Relaxed structures: Rh2S3

In Rh2S3, one Rh atom in 12 was replaced by Mn, Ni or Pb. All runs used one cell of 30 atoms, in which the atoms and the lattice relaxed.

Rh2S3 (R-3c), relaxed in PBE (VASP):
{"group": "R-3c", "cell": {"a": 6.003, "c": 15.875}, "sites": [["Rh", "12c", 0, 0, 0.1499], ["S", "18e", 0, 0.2994, 0.25]]}

Mn substituting for Rh in Rh2S3 (R-3c), 1 in 12, spin-polarized, relaxed in PBE (VASP):
30
Lattice="2.9978 5.1924 0 2.9978 -5.1924 0 0 0 -15.8453" pbc="T T T"
Rh 2.998 -1.731 -15.573
S 3.9 0.171 -14.513
S 1.196 1.729 -14.513
S 3.897 3.292 -14.513
Rh 0 0 -13.436
Rh 2.998 1.731 -12.939
S 1.801 0.013 -11.849
S 5.084 1.553 -11.849
S 2.109 3.626 -11.849
Rh 2.998 -1.731 -10.813
Mn 0 0 -10.359
S 3.882 -3.336 -9.259
S 1.165 -1.694 -9.259
S 3.946 -0.162 -9.259
Rh 2.998 1.731 -8.196
Rh 2.998 -1.731 -7.673
S 2.106 0.171 -6.614
S 4.795 1.738 -6.614
S 2.093 3.283 -6.614
Rh 0 0 -5.564
Rh 2.998 1.731 -5.021
S 0.898 -1.554 -3.967
S 4.201 0 -3.967
S 0.897 1.554 -3.967
Rh 2.998 -1.731 -2.909
Rh 0 0 -2.377
S 2.099 -3.286 -1.317
S 4.794 -1.732 -1.317
S 2.101 -0.175 -1.317
Rh 2.998 1.731 -0.259

Ni substituting for Rh in Rh2S3 (R-3c), 1 in 12, spin-polarized, relaxed in PBE (VASP):
30
Lattice="2.9953 5.1879 0 2.9953 -5.1879 0 0 0 -15.8504" pbc="T T T"
Rh 2.995 -1.729 -15.579
S 3.892 0.168 -14.515
S 1.195 1.733 -14.515
S 3.899 3.287 -14.515
Rh 0 0 -13.443
Rh 2.995 1.729 -12.919
S 1.786 0.023 -11.857
S 5.078 1.535 -11.857
S 2.122 3.63 -11.857
Rh 2.995 -1.729 -10.831
Ni 0 0 -10.306
S 3.879 -3.313 -9.267
S 1.182 -1.702 -9.267
S 3.925 -0.172 -9.267
Rh 2.995 1.729 -8.217
Rh 2.995 -1.729 -7.676
S 2.102 0.176 -6.622
S 4.787 1.732 -6.622
S 2.097 3.28 -6.622
Rh 0 0 -5.567
Rh 2.995 1.729 -5.028
S 3.891 -3.634 -3.971
S 0.898 -1.553 -3.971
S 4.197 -0.001 -3.971
Rh 2.995 -1.729 -2.91
Rh 0 0 -2.38
S 2.096 -3.284 -1.318
S 4.792 -1.73 -1.318
S 2.098 -0.173 -1.318
Rh 2.995 1.729 -0.251

Pb substituting for Rh in Rh2S3 (R-3c), 1 in 12, relaxed in PBE (VASP):
30
Lattice="3.0413 5.2677 0 3.0413 -5.2677 0 0 0 -16.129" pbc="T T T"
Rh 3.041 -1.756 -15.926
S 3.978 0.179 -14.902
S 1.208 1.733 -14.902
S 3.939 3.355 -14.902
Rh 0 0 -13.809
Rh 3.041 1.756 -13.367
S 2.097 -3.612 -12.301
S 5.121 -1.646 -12.301
S 1.906 -0.01 -12.301
Rh 3.041 -1.756 -11.178
Pb 0 0 -10.287
S 4.101 -3.075 -9.294
S 1.369 -2.014 -9.294
S 3.654 -0.179 -9.294
Rh 3.041 1.756 -8.151
Rh 3.041 -1.756 -7.676
S 2.102 0.172 -6.587
S 4.883 1.735 -6.587
S 2.139 3.361 -6.587
Rh 0 0 -5.542
Rh 3.041 1.756 -5.013
S 4.258 0.002 -3.975
S 0.914 1.579 -3.975
S 3.952 3.686 -3.975
Rh 3.041 -1.756 -2.942
Rh 0 0 -2.401
S 2.131 -3.329 -1.372
S 4.859 -1.758 -1.372
S 2.134 -0.181 -1.372
Rh 3.041 1.756 -0.35
